Crystal record: LiZrPdGa (P-43m)

This crystal was modelled from LiZrPdAl (F-43m) by rearranging the Li and Pd atoms into a pattern of space group P-43m, then replacing Al by Ga.

Method
We optimised the atoms and lattice with plane-wave r2SCAN in VASP, keeping the symmetry. We then ran the hybrid HSE06 (VASP) on the result. For comparison we relaxed it with PBEsol (VASP) and the machine-learned potential MACE-MPA-0.

Computing times, on virtual CPUs of a shared Intel Xeon server
Method | k-points | One run
r2SCAN (VASP) | 5×5×5 | not given
r2SCAN (GPAW) | 5×5×5 | 3.2 min on 6 CPUs
PBEsol (VASP) | 5×5×5 | not given
r2SCAN+rVV10 (VASP) | 5×5×5 | not given
HSE06 (VASP) | 6×6×6 | not given
MACE-MPA-0 | n/a | under 1 s on 1 CPU
One run is the wall time to compute the 16-atom cell from scratch, at fixed geometry with those k-points, plus any analysis of its bands, orbitals and charges, which differs between methods. HSE06 (VASP) takes its exact exchange from every second k-point along each axis.

HSE06 tends to make a metal's bands too wide and its moments too large, so a GGA is often nearer to measurement. The density of states is a broadened average over interpolated bands, and can be 20% or more from the value at the Fermi level itself.

Structure
The crystal is cubic (P-43m). Its primitive cell in extended XYZ format, in Å:
16
Lattice="-6.3288 0 0 0 0 6.3288 0 6.3288 0" pbc="T T T"
Li 0 0 0
Li 0 3.164 3.164
Li -3.164 3.164 0
Li 0 3.164 0
Pd -3.164 0 3.164
Pd -3.164 3.164 3.164
Pd -3.164 0 0
Pd 0 0 3.164
Ga -4.797 1.632 1.532
Ga -4.797 4.696 4.797
Ga -1.532 4.696 1.532
Ga -1.532 1.632 4.797
Zr -1.581 4.745 4.748
Zr -1.581 1.584 1.581
Zr -4.748 1.584 4.748
Zr -4.748 4.745 1.581

Properties
Property | r2SCAN | HSE06 | PBEsol | MACE-MPA-0
Formation energy (eV/atom) | −0.544 | n/a | −0.526 | −0.495
Volume per atom (Å³) | 15.84 | n/a | 15.48 | 15.88
Bulk modulus (GPa) | n/a | n/a | n/a | 91
Density of states within 0.4 eV of E_F (states/eV per atom) | 0.26 | 0.19 | 0.28 | n/a

It has no band gap in r2SCAN, and the states at the Fermi level are mainly Zr d and Pd d. It has none in HSE06 either. mBEEF in the program VASP has no result, as its relaxation didn't settle in 14 steps.

Stability
At 0 K, MACE-MPA-0 finds no imaginary vibration at the zone centre.